Relaxed structures: La2MnIr4As3

In La2MnIr4As3, every La atom was replaced by Y, Nd or Lu. Each began in the structure of La2MnIr4As3, and the atoms and the lattice relaxed within its symmetry.

Y2MnIr4As3 (P-4m2), spin-polarized, not the ground state, relaxed in r2SCAN (doubtful):
{"group": "P-4m2", "cell": {"a": 4.087, "c": 10.515}, "sites": [["As", "1b", 0.5, 0.5, 0], ["As", "2g", 0, 0.5, 0.6373], ["Ir", "1c", 0.5, 0.5, 0.5], ["Ir", "1d", 0, 0, 0.5], ["Ir", "2g", 0, 0.5, 0.8616], ["Mn", "1a", 0, 0, 0], ["Y", "2g", 0, 0.5, 0.2539]]}

Lu2MnIr4As3 (P-4m2), spin-polarized, not the ground state, relaxed in r2SCAN (doubtful):
{"group": "P-4m2", "cell": {"a": 4.033, "c": 10.598}, "sites": [["As", "1b", 0.5, 0.5, 0], ["As", "2g", 0, 0.5, 0.6374], ["Ir", "1c", 0.5, 0.5, 0.5], ["Ir", "1d", 0, 0, 0.5], ["Ir", "2g", 0, 0.5, 0.8584], ["Lu", "2g", 0, 0.5, 0.2552], ["Mn", "1a", 0, 0, 0]]}

Lu2MnIr4As3 (P-4m2), held on the lattice of La2MnIr4As3, spin-polarized, relaxed in PBEsol:
{"group": "P-4m2", "cell": {"a": 4.189, "c": 10.199}, "sites": [["As", "1b", 0.5, 0.5, 0], ["As", "2g", 0, 0.5, 0.639], ["Ir", "1c", 0.5, 0.5, 0.5], ["Ir", "1d", 0, 0, 0.5], ["Ir", "2g", 0, 0.5, 0.8716], ["Lu", "2g", 0, 0.5, 0.245], ["Mn", "1a", 0, 0, 0]]}

Lu2MnIr4As3 (P-4m2), held on the lattice of La2MnIr4As3, spin-polarized, relaxed in r2SCAN (doubtful):
{"group": "P-4m2", "cell": {"a": 4.204, "c": 10.49}, "sites": [["As", "1b", 0.5, 0.5, 0], ["As", "2g", 0, 0.5, 0.6364], ["Ir", "1c", 0.5, 0.5, 0.5], ["Ir", "1d", 0, 0, 0.5], ["Ir", "2g", 0, 0.5, 0.8618], ["Lu", "2g", 0, 0.5, 0.2516], ["Mn", "1a", 0, 0, 0]]}
